Computed properties of Ti2Co3Zn (R-3m)

Ti2Co3Zn was built from Sc2Co3Ga (R-3m) by replacing Sc by Ti, then replacing Ga by Zn.

How was it computed?
The geometry is from PBEsol (VASP, 450 eV cutoff) under symmetry constraints. Single-point runs followed with the hybrid HSE06 (VASP). Values from the machine-learned potential SevenNet-l3i5 and r2SCAN (GPAW) follow a separate relaxation.

Computing times, on virtual CPUs of a shared Intel Xeon server
Method | k-points | One run
PBEsol (VASP) | 9×9×9 | not given
r2SCAN (GPAW) | 9×9×9 | 2.1 min on 8 CPUs
HSE06 (VASP) | 8×8×8 | not given
RPA@r2SCAN (VASP) | n/a | not given
SevenNet-l3i5 | n/a | under 1 s on 1 CPU
One run is the wall time to compute the 6-atom cell from scratch, at fixed geometry with those k-points, plus any analysis of its bands, orbitals and charges, which differs between methods. HSE06 (VASP) takes its exact exchange from every second k-point along each axis. The RPA's time for a cell covers about twenty starts of its program, on the primitive cell and several k-meshes, which count as one run.

The properties listed below are for a state with no moment on Co. HSE06 tends to make a metal's bands too wide and its moments too large, so a GGA is often nearer to measurement. The density of states is a broadened average over interpolated bands, and can be 20% or more from the value at the Fermi level itself.

Where are the atoms?
The crystal is trigonal, R-3m (No. 166, hexagonal axes), with a = 4.761 Å, c = 11.273 Å. Its sites are Ti 6c (0, 0, 0.3754); Co 9d (0, 1/2, 1/2); Zn 3a (0, 0, 0).

What does the calculation predict?
Property | PBEsol | HSE06 | SevenNet-l3i5 | r2SCAN
Formation energy (eV/atom) | −0.256 | n/a | −0.278 | −0.116
Volume per atom (Å³) | 12.30 | n/a | 12.87 | 12.51
Bulk modulus (GPa) | 200 | n/a | 191 | 201
Density of states at E_F (states/eV per atom) | 1.33 | 0.69 | n/a | 1.25
Shear modulus (GPa) | 91 | n/a | 62 | 91
Debye temperature from elasticity (K) | 500 | n/a | 418 | 501
Highest phonon at Γ (cm⁻¹) | 418 | n/a | 377 | 417

It has no band gap in PBEsol, and the states at the Fermi level are mainly Co d and Ti d. It has none in HSE06 either.

What is known of its stability?
At 0 K, PBEsol finds it unstable, with imaginary vibration at the zone centre (down to 77i cm⁻¹). The RPA's numerical error is about 5 meV per atom in a crystal with a clear gap and 15 in one without, or at times three times that, so it doesn't resolve smaller differences. Its formation energies count from magnetic elements whose own energies can be 0.1 to 0.2 eV per atom off. In RPA@r2SCAN (VASP), at the PBEsol geometry and so with some strain energy, this crystal's formation energy from the elements is −0.156 eV/atom.